Relaxed structures: SrCuF4

In SrCuF4, one F atom in 16 was replaced by O, S or Cl. All runs used one cell of 24 atoms, in which the atoms and the lattice relaxed.

SrCuF4 (I4/mcm), spin-polarized, relaxed in r2SCAN+D3(BJ):
{"group": "I4/mcm", "cell": {"a": 5.635, "c": 10.573}, "sites": [["Cu", "4d", 0, 0.5, 0], ["F", "16l", 0.1704, 0.3296, 0.3761], ["Sr", "4a", 0, 0, 0.25]]}

SrCuF4 (I4/mcm), spin-polarized, relaxed in HSE06:
{"group": "I4/mcm", "cell": {"a": 5.688, "c": 10.665}, "sites": [["Cu", "4d", 0, 0.5, 0], ["F", "16l", 0.1692, 0.3308, 0.3761], ["Sr", "4a", 0, 0, 0.25]]}

O substituting for F in SrCuF4 (I4/mcm), 1 in 16, spin-polarized, relaxed in r2SCAN:
24
Lattice="-2.8077 2.8775 5.3058 2.8775 -2.8077 5.3058 5.5605 5.5605 0.0756" pbc="T T T"
F 1.814 0.89 1.329
F 3.803 4.724 1.399
Sr 2.766 2.797 2.588
Sr 0.047 0.009 2.756
F 3.636 0.793 3.681
F 1.892 4.735 3.92
F 0.998 1.909 4.027
F 4.537 3.586 4.126
F 3.789 6.631 4.146
F 1.793 -1.049 4.241
Cu 2.944 0.101 5.298
Cu 0.004 2.847 5.33
Cu 2.778 5.62 5.354
Cu 5.429 2.586 5.453
O 4.065 1.222 6.242
F 0.925 1.849 6.635
F 1.767 4.61 6.551
F 4.759 3.838 6.705
F 3.659 6.501 6.796
F 2.158 -0.685 6.87
Sr 2.832 2.801 7.894
Sr 0.044 0.082 8.062
F 1.944 1.033 9.333
F 3.621 4.572 9.432

O substituting for F in SrCuF4 (I4/mcm), 1 in 16, spin-polarized, relaxed in PBEsol (doubtful):
24
Lattice="-2.8267 2.8767 5.2363 2.8767 -2.8267 5.2363 5.5607 5.5607 0.0538" pbc="T T T"
F 1.809 0.871 1.329
F 3.788 4.722 1.381
Sr 2.732 2.81 2.533
Sr 5.596 5.541 2.779
F 3.624 0.772 3.685
F 1.851 4.703 3.883
F 0.971 1.885 3.964
F 4.55 3.609 4.005
F 3.753 6.605 4.026
F 1.835 -1.017 4.189
Cu 2.952 0.101 5.242
Cu 5.402 2.551 5.344
Cu -0.024 2.828 5.259
Cu 2.758 5.61 5.275
O 4.046 1.195 6.131
F 1.766 4.617 6.51
F 0.896 1.834 6.565
F 4.747 3.813 6.617
F 2.228 -0.624 6.749
F 3.665 6.516 6.677
Sr 2.835 2.757 7.769
Sr 5.566 5.621 8.015
F 1.91 0.996 9.2
F 3.634 4.575 9.241

O substituting for F in SrCuF4 (I4/mcm), 1 in 16, spin-polarized, relaxed in r2SCAN+D3(BJ):
24
Lattice="-2.7946 2.8639 5.2965 2.8639 -2.7946 5.2965 5.5249 5.5249 0.0754" pbc="T T T"
F 1.789 0.879 1.324
F 3.794 4.702 1.386
Sr 2.745 2.781 2.569
Sr 0.047 0.009 2.766
F 3.596 0.767 3.657
F 1.893 4.723 3.891
F 1.006 1.9 4.025
F 4.499 3.561 4.114
F 3.783 6.612 4.168
F 1.76 -1.07 4.268
Cu 2.926 0.097 5.291
Cu 0.001 2.831 5.321
Cu 2.758 5.587 5.347
Cu 5.403 2.574 5.436
O 4.054 1.224 6.217
F 1.733 4.562 6.514
F 0.914 1.824 6.62
F 4.737 3.829 6.682
F 3.619 6.448 6.81
F 2.159 -0.67 6.88
Sr 2.815 2.78 7.866
Sr 0.044 0.082 8.062
F 1.935 1.041 9.322
F 3.596 4.534 9.41

S substituting for F in SrCuF4 (I4/mcm), 1 in 16, spin-polarized, relaxed in r2SCAN:
24
Lattice="-2.7505 2.9901 5.3125 2.9901 -2.7505 5.3125 5.707 5.707 0.258" pbc="T T T"
F 1.959 1.02 1.389
F 3.991 4.94 1.533
Sr 0.114 0.071 2.691
Sr 2.96 2.897 2.914
F 3.438 0.568 3.589
F 0.996 1.945 4.08
F 4.803 3.868 4.209
F 3.876 6.746 4.167
F 1.665 -1.205 4.306
F 1.961 4.832 4.284
Cu 2.865 -0.005 5.234
Cu 0.107 2.977 5.407
Cu 5.868 2.998 5.534
Cu 2.988 5.859 5.551
S 4.242 1.372 6.16
F 1.14 2.079 6.702
F 2.232 -0.638 6.825
F 5.06 4.111 6.845
F 4.012 6.882 6.823
F 2.113 4.983 6.952
Sr 0.191 0.233 8.003
Sr 3.017 3.08 8.226
F 2.065 1.116 9.393
F 3.988 4.923 9.521

S substituting for F in SrCuF4 (I4/mcm), 1 in 16, spin-polarized, relaxed in PBEsol:
24
Lattice="-2.7669 2.9841 5.2704 2.9841 -2.7669 5.2704 5.6941 5.6941 0.2325" pbc="T T T"
F 1.951 1.004 1.385
F 3.951 4.904 1.536
Sr 0.099 0.059 2.671
Sr 2.95 2.892 2.872
F 3.462 0.586 3.589
F 0.992 1.941 4.033
F 4.785 3.865 4.144
F 3.863 6.739 4.111
F 1.682 -1.193 4.233
F 1.948 4.824 4.202
Cu 2.86 -0.015 5.195
Cu 0.089 2.965 5.358
Cu 5.828 2.952 5.478
Cu 2.961 5.837 5.482
S 4.228 1.352 6.095
F 1.113 2.059 6.656
F 2.228 -0.647 6.765
F 5.013 4.06 6.806
F 3.974 6.849 6.764
F 2.073 4.948 6.871
Sr 0.168 0.208 7.941
Sr 3.001 3.059 8.142
F 2.05 1.1 9.304
F 3.974 4.893 9.415

S substituting for F in SrCuF4 (I4/mcm), 1 in 16, spin-polarized, relaxed in r2SCAN+D3(BJ):
24
Lattice="-2.7335 2.9742 5.2976 2.9742 -2.7335 5.2976 5.6865 5.6865 0.2593" pbc="T T T"
F 1.952 1.031 1.384
F 3.985 4.918 1.53
Sr 0.118 0.071 2.683
Sr 2.947 2.889 2.907
F 3.408 0.555 3.568
F 0.995 1.93 4.072
F 4.779 3.862 4.198
F 3.863 6.717 4.15
F 1.646 -1.208 4.309
F 1.949 4.803 4.281
Cu 2.85 -0.003 5.221
Cu 0.113 2.967 5.394
Cu 5.849 2.995 5.518
Cu 2.982 5.836 5.537
S 4.229 1.376 6.131
F 1.151 2.072 6.681
F 2.226 -0.628 6.816
F 5.039 4.105 6.827
F 4.012 6.866 6.798
F 2.112 4.966 6.94
Sr 0.191 0.239 7.981
Sr 3.009 3.067 8.204
F 2.05 1.116 9.369
F 3.983 4.9 9.495

Cl substituting for F in SrCuF4 (I4/mcm), 1 in 16, spin-polarized, relaxed in r2SCAN:
24
Lattice="-2.7645 2.9777 5.3373 2.9777 -2.7645 5.3373 5.7376 5.7376 0.2303" pbc="T T T"
F 1.981 1.037 1.398
F 3.971 4.882 1.573
Sr 0.08 0.065 2.666
Sr 3.014 2.929 2.927
F 3.591 0.72 3.695
F 1.741 -1.13 4.094
F 1.012 1.957 4.091
F 3.9 6.771 4.16
F 4.834 3.894 4.259
F 1.977 4.848 4.27
Cu 2.815 -0.056 5.21
Cu 0.111 2.982 5.427
Cu 3.006 5.877 5.539
Cu 5.929 3.058 5.59
Cl 4.134 1.263 6.358
F 2.022 -0.849 6.699
F 1.144 2.088 6.735
F 4.028 6.899 6.802
F 4.988 4.077 6.91
F 2.123 4.994 6.936
Sr 0.172 0.187 8.003
Sr 3.036 3.121 8.264
F 2.064 1.119 9.428
F 4.001 4.94 9.596

Cl substituting for F in SrCuF4 (I4/mcm), 1 in 16, spin-polarized, relaxed in PBEsol:
24
Lattice="-2.7679 2.9714 5.3057 2.9714 -2.7679 5.3057 5.7242 5.7242 0.2191" pbc="T T T"
F 1.969 1.028 1.387
F 3.951 4.865 1.568
Sr 0.078 0.062 2.653
Sr 3.005 2.918 2.9
F 3.604 0.734 3.677
F 1.011 1.961 4.047
F 1.747 -1.123 4.055
F 3.892 6.762 4.129
F 4.818 3.876 4.221
F 1.972 4.842 4.215
Cu 2.816 -0.054 5.189
Cu 0.105 2.975 5.385
Cu 2.989 5.859 5.496
Cu 5.889 3.019 5.554
Cl 4.126 1.257 6.321
F 2.019 -0.85 6.679
F 1.13 2.071 6.693
F 3.999 6.868 6.773
F 4.967 4.053 6.874
F 2.098 4.968 6.883
Sr 0.164 0.179 7.959
Sr 3.02 3.107 8.206
F 2.062 1.112 9.353
F 3.978 4.92 9.527

Cl substituting for F in SrCuF4 (I4/mcm), 1 in 16, spin-polarized, relaxed in r2SCAN+D3(BJ):
24
Lattice="-2.7485 2.9633 5.3229 2.9633 -2.7485 5.3229 5.7143 5.7143 0.2323" pbc="T T T"
F 1.972 1.045 1.393
F 3.963 4.859 1.57
Sr 0.084 0.065 2.66
Sr 2.999 2.919 2.92
F 3.563 0.707 3.673
F 1.721 -1.135 4.097
F 1.01 1.942 4.081
F 3.886 6.742 4.147
F 4.807 3.884 4.249
F 1.963 4.819 4.267
Cu 2.802 -0.054 5.198
Cu 0.114 2.97 5.414
Cu 2.997 5.853 5.527
Cu 5.908 3.052 5.575
Cl 4.126 1.27 6.325
F 2.017 -0.839 6.692
F 1.153 2.079 6.716
F 4.025 6.881 6.78
F 4.966 4.071 6.893
F 2.119 4.975 6.925
Sr 0.172 0.192 7.983
Sr 3.027 3.106 8.243
F 2.05 1.117 9.404
F 3.992 4.914 9.571

Cl substituting for F in SrCuF4 (I4/mcm), 1 in 16, spin-polarized, relaxed in HSE06:
24
Lattice="-2.7875 2.9942 5.3834 2.9942 -2.7875 5.3834 5.7671 5.7671 0.2241" pbc="T T T"
F 1.982 1.014 1.407
F 3.979 4.904 1.578
Sr 0.069 0.065 2.679
Sr 3.04 2.941 2.947
F 3.664 0.773 3.782
F 1.79 -1.101 4.079
F 1.018 1.973 4.126
F 3.916 6.807 4.192
F 4.864 3.903 4.293
F 1.99 4.881 4.297
Cu 2.835 -0.055 5.247
Cu 0.098 2.989 5.468
Cu 5.941 3.05 5.636
Cu 3.014 5.904 5.576
Cl 4.131 1.24 6.481
F 2.016 -0.875 6.715
F 1.118 2.086 6.791
F 4.029 6.92 6.852
F 5.008 4.082 6.962
F 2.123 5.014 6.977
Sr 0.168 0.173 8.062
Sr 3.044 3.143 8.33
F 2.076 1.121 9.51
F 4.006 4.968 9.677
